Ge3Se5O (P1)

This crystal was derived from GeO2 (P3121) by replacing 83.3% of the O by Se in an ordered pattern.

Our DFT code relaxed the cell in HSE06, with our DFT code's soft PAW datasets, plane waves to 420 eV, Gaussian smearing of 0.02 eV, and energies, forces and stresses corrected to twice the k-points along each axis by r2SCAN's change. That geometry also served for SCAN (VASP). A copy was also relaxed with r2SCAN (our DFT code) and the machine-learned potential SevenNet-0.

Computing times, on virtual CPUs of a shared AMD EPYC server
Method | k-points | One run
HSE06 (our DFT code) | 4×4×3 | 2.5 min on 2 CPUs
r2SCAN (our DFT code) | 6×6×4 | 3.8 min on 1 CPU
SCAN (VASP) | 6×6×4 | not given
DD-RSH-CAM (our DFT code) | 3×3×2 | 1.8 min on 1 CPU
SevenNet-0 | n/a | under 1 s on 1 CPU
One run is the wall time to compute the 9-atom cell from scratch, at fixed geometry with those k-points, plus any analysis of its bands, orbitals and charges, which differs between methods. One run of DD-RSH-CAM (our DFT code) leaves out the run for its permittivity. Semilocal runs correct the energies, forces and stresses of HSE06 (our DFT code) for a coarse k-mesh, and a single run's time leaves them out.

The HSE06 k-mesh is coarse, which can put its gap about 0.05 eV off.

The crystal is triclinic (P1). Its primitive cell in extended XYZ format, in Å:
9
Lattice="5.9917 0.0334 -0.3417 -2.967 5.4091 0.2006 -0.3852 0.0401 7.1383" pbc="T T T"
Se -1.744 3.578 2.882
Se 0.776 5.161 0.288
Se 4.187 0.204 4.043
Se 1.095 1.705 1.844
Se 3.321 3.569 6.369
O 0.197 2.364 5.574
Ge -0.266 5.387 2.406
Ge -1.464 2.452 4.948
Ge 1.104 2.96 6.975

At 0 K, HSE06 finds no imaginary vibration at the zone centre. Its HSE06 energy of mixing from GeO2 and GeSe2 in the P3121 structure is +53 meV/atom.

Property | Method and value
Band gap (eV) | HSE06 gives 1.95, r2SCAN gives 1.34, SCAN gives 1.33
Formation energy (eV/atom) | HSE06 gives −0.404, r2SCAN gives −0.420, SevenNet-0 gives −0.411
Volume per atom (Å³) | HSE06 gives 25.70, r2SCAN gives 25.53, SevenNet-0 gives 26.72
Bulk modulus (GPa) | SevenNet-0 gives 25
Harmonic-mean electron mass (m_e) | r2SCAN gives 0.629
Shear modulus (GPa) | SevenNet-0 gives 12
Debye temperature from elasticity (K) | SevenNet-0 gives 183

Local-orbital LDA in the program CP2K disagrees on the volume per atom, giving 23.40 Å³.